Relaxed structures: CeO2

Superlattices of CeO2 and SnO2 were built with (111) interfaces. Each has n planes of Ce and then n of Sn, and n was varied. Each stands free: its atoms and lattice relaxed, so the two kinds of layer share one in-plane lattice. The two pure crystals are given unstrained, in the same structure.

CeO2 (Fm-3m), relaxed in PBEsol+D3(BJ)+SOC (VASP):
{"group": "Fm-3m", "cell": {"a": 5.368}, "sites": [["Ce", "4a", 0, 0, 0], ["O", "8c", 0.25, 0.25, 0.25]]}

CeO2 (Fm-3m), relaxed in TM (VASP):
{"group": "Fm-3m", "cell": {"a": 5.431}, "sites": [["Ce", "4a", 0, 0, 0], ["O", "8c", 0.25, 0.25, 0.25]]}

CeO2 (Fm-3m), relaxed in LAK (VASP):
{"group": "Fm-3m", "cell": {"a": 5.493}, "sites": [["Ce", "4a", 0, 0, 0], ["O", "8c", 0.25, 0.25, 0.25]]}

CeO2 (Fm-3m), relaxed in r2SCAN0 (our DFT code):
{"group": "Fm-3m", "cell": {"a": 5.389}, "sites": [["Ce", "4a", 0, 0, 0], ["O", "8c", 0.25, 0.25, 0.25]]}

CeO2 (Fm-3m), relaxed in rev-vdW-DF2 (CP2K):
{"group": "Fm-3m", "cell": {"a": 5.463}, "sites": [["Ce", "4a", 0, 0, 0], ["O", "8c", 0.25, 0.25, 0.25]]}

CeSnO4 (R-3m), 1 + 1 superlattice, unstable to distortion according to a learned potential, relaxed in HSE06 (our DFT code):
{"group": "R-3m", "cell": {"a": 3.687, "c": 18.315}, "sites": [["Ce", "3b", 0, 0, 0.5], ["O", "6c", 0, 0, 0.1201], ["O", "6c", 0, 0, 0.37], ["Sn", "3a", 0, 0, 0]]}

CeSnO4 (R-3m), 1 + 1 superlattice, unstable to distortion according to a learned potential, relaxed in PBEsol (our DFT code):
{"group": "R-3m", "cell": {"a": 3.693, "c": 18.491}, "sites": [["Ce", "3b", 0, 0, 0.5], ["O", "6c", 0, 0, 0.1203], ["O", "6c", 0, 0, 0.3701], ["Sn", "3a", 0, 0, 0]]}

CeSnO4 (R-3m), 1 + 1 superlattice, unstable to distortion according to a learned potential, relaxed in r2SCAN (our DFT code):
{"group": "R-3m", "cell": {"a": 3.719, "c": 18.33}, "sites": [["Ce", "3b", 0, 0, 0.5], ["O", "6c", 0, 0, 0.1194], ["O", "6c", 0, 0, 0.3694], ["Sn", "3a", 0, 0, 0]]}

CeSnO4 (R-3m), 1 + 1 superlattice, unstable to distortion according to a learned potential, relaxed in PBEsol+D3(BJ)+SOC (VASP):
{"group": "R-3m", "cell": {"a": 3.677, "c": 18.375}, "sites": [["Ce", "3b", 0, 0, 0.5], ["O", "6c", 0, 0, 0.1202], ["O", "6c", 0, 0, 0.3701], ["Sn", "3a", 0, 0, 0]]}

CeSnO4 (R-3m), 1 + 1 superlattice, unstable to distortion according to a learned potential, relaxed in TM (VASP):
{"group": "R-3m", "cell": {"a": 3.718, "c": 18.485}, "sites": [["Ce", "3b", 0, 0, 0.5], ["O", "6c", 0, 0, 0.1199], ["O", "6c", 0, 0, 0.3698], ["Sn", "3a", 0, 0, 0]]}

CeSnO4 (R-3m), 1 + 1 superlattice, unstable to distortion according to a learned potential, relaxed in LAK (VASP):
{"group": "R-3m", "cell": {"a": 3.755, "c": 18.348}, "sites": [["Ce", "3b", 0, 0, 0.5], ["O", "6c", 0, 0, 0.1187], ["O", "6c", 0, 0, 0.369], ["Sn", "3a", 0, 0, 0]]}

CeSnO4 (R-3m), 1 + 1 superlattice, unstable to distortion according to a learned potential, relaxed in r2SCAN0 (our DFT code):
{"group": "R-3m", "cell": {"a": 3.685, "c": 18.108}, "sites": [["Ce", "3b", 0, 0, 0.5], ["O", "6c", 0, 0, 0.1196], ["O", "6c", 0, 0, 0.3695], ["Sn", "3a", 0, 0, 0]]}

CeSnO4 (R-3m), 1 + 1 superlattice, unstable to distortion according to a learned potential, relaxed in rev-vdW-DF2 (CP2K):
{"group": "R-3m", "cell": {"a": 3.77, "c": 18.708}, "sites": [["Ce", "3b", 0, 0, 0.5], ["O", "6c", 0, 0, 0.1201], ["O", "6c", 0, 0, 0.3706], ["Sn", "3a", 0, 0, 0]]}

CeSnO4 (R-3m), 2 + 2 superlattice, unstable to distortion according to a learned potential, relaxed in HSE06 (our DFT code):
{"group": "R-3m", "cell": {"a": 3.717, "c": 36.002}, "sites": [["Ce", "6c", 0, 0, 0.1217], ["O", "6c", 0, 0, 0.0567], ["O", "6c", 0, 0, 0.1893], ["O", "6c", 0, 0, 0.3134], ["O", "6c", 0, 0, 0.4315], ["Sn", "6c", 0, 0, 0.3715]]}

CeSnO4 (R-3m), 2 + 2 superlattice, unstable to distortion according to a learned potential, relaxed in PBEsol (our DFT code):
{"group": "R-3m", "cell": {"a": 3.725, "c": 36.254}, "sites": [["Ce", "6c", 0, 0, 0.3777], ["O", "6c", 0, 0, 0.0679], ["O", "6c", 0, 0, 0.1868], ["O", "6c", 0, 0, 0.3112], ["O", "6c", 0, 0, 0.443], ["Sn", "6c", 0, 0, 0.1282]]}

CeSnO4 (R-3m), 2 + 2 superlattice, unstable to distortion according to a learned potential, relaxed in r2SCAN (our DFT code):
{"group": "R-3m", "cell": {"a": 3.743, "c": 36.157}, "sites": [["Ce", "6c", 0, 0, 0.3783], ["O", "6c", 0, 0, 0.069], ["O", "6c", 0, 0, 0.1866], ["O", "6c", 0, 0, 0.3107], ["O", "6c", 0, 0, 0.4437], ["Sn", "6c", 0, 0, 0.1286]]}

SnO2 (Fm-3m), unstable to distortion according to a learned potential, relaxed in TM (VASP):
{"group": "Fm-3m", "cell": {"a": 5.103}, "sites": [["O", "8c", 0.25, 0.25, 0.25], ["Sn", "4a", 0, 0, 0]]}

SnO2 (Fm-3m), unstable to distortion according to a learned potential, relaxed in LAK (VASP):
{"group": "Fm-3m", "cell": {"a": 5.085}, "sites": [["O", "8c", 0.25, 0.25, 0.25], ["Sn", "4a", 0, 0, 0]]}

SnO2 (Fm-3m), unstable to distortion according to a learned potential, relaxed in rev-vdW-DF2 (CP2K):
{"group": "Fm-3m", "cell": {"a": 5.191}, "sites": [["O", "8c", 0.25, 0.25, 0.25], ["Sn", "4a", 0, 0, 0]]}
